Relaxed structures: BeSnPAs

In BeSnPAs, every Be atom was replaced by Mn, Cu or Ge. Each began in the structure of BeSnPAs, and the atoms and the lattice relaxed within its symmetry.

BeSnPAs (I212121), relaxed in PBEsol:
{"group": "I2_12_12_1", "cell": {"a": 5.472, "b": 5.476, "c": 11.039}, "sites": [["As", "4a", 0.1883, 0.5, 0.25], ["Be", "4c", 0, 0.25, 0.1174], ["P", "4b", 0.25, 0.0505, 0], ["Sn", "4c", 0, 0.25, 0.6234]]}
